Ca3HfZr2N6 (C2/m)

Ca3HfZr2N6 was modelled from CaHfN2 (R-3m) by replacing 66.7% of the Hf by Zr in an ordered pattern.

Method
HSE06: hybrid DFT, gave the structure
r2SCAN: meta-GGA DFT, relaxed for itself
PET-MAD-S 1.6: machine-learned potential, relaxed for itself
PBEsol: plane-wave DFT, relaxed for itself

Computing times, on virtual CPUs of a shared AMD EPYC server
Method | k-points | One run
HSE06 | 6×6×5 | 1.9 min on 4 CPUs
PBEsol | 6×6×5 | 58 s on 1 CPU
r2SCAN | 6×6×5 | 83 s on 1 CPU
PET-MAD-S 1.6 | n/a | under 1 s on 1 CPU
One run is the wall time to compute the 12-atom cell from scratch, at fixed geometry with those k-points, plus any analysis of its bands, orbitals and charges, which differs between methods.

Structure
Monoclinic, C2/m (No. 12), with a = 5.703 Å, b = 9.878 Å, c = 5.902 Å, β = 108.8°
N 8j (0.263, 0.166, 0.287), 4i (0.239, 0, 0.713)
Ca 2a (0, 0, 0), 4g (0, 1/3, 0)
Hf 2d (0, 1/2, 1/2)
Zr 4h (0, 0.167, 1/2)

Ca has 6 N at 2.48 to 2.49 Å; Hf has 6 N at 2.24 Å; Zr has 6 N at 2.25 Å.

Properties
Property | HSE06 | r2SCAN | PET-MAD-S 1.6 | PBEsol
Band gap (eV) | 1.41 | 0.84 | n/a | 0.37
Formation energy (eV/atom) | −1.618 | −1.786 | −1.813 | −1.675
Volume per atom (Å³) | 13.12 | 13.18 | 13.12 | 12.91
Bulk modulus (GPa) | n/a | n/a | 169 | 177
Harmonic-mean hole mass (m_e) | n/a | 0.41 | n/a | 0.39
Shear modulus (GPa) | n/a | n/a | 133 | 135
Debye temperature from elasticity (K) | n/a | n/a | 658 | 660

In HSE06 the gap is indirect.

Stability
At 0 K, HSE06 finds no imaginary vibration at the zone centre.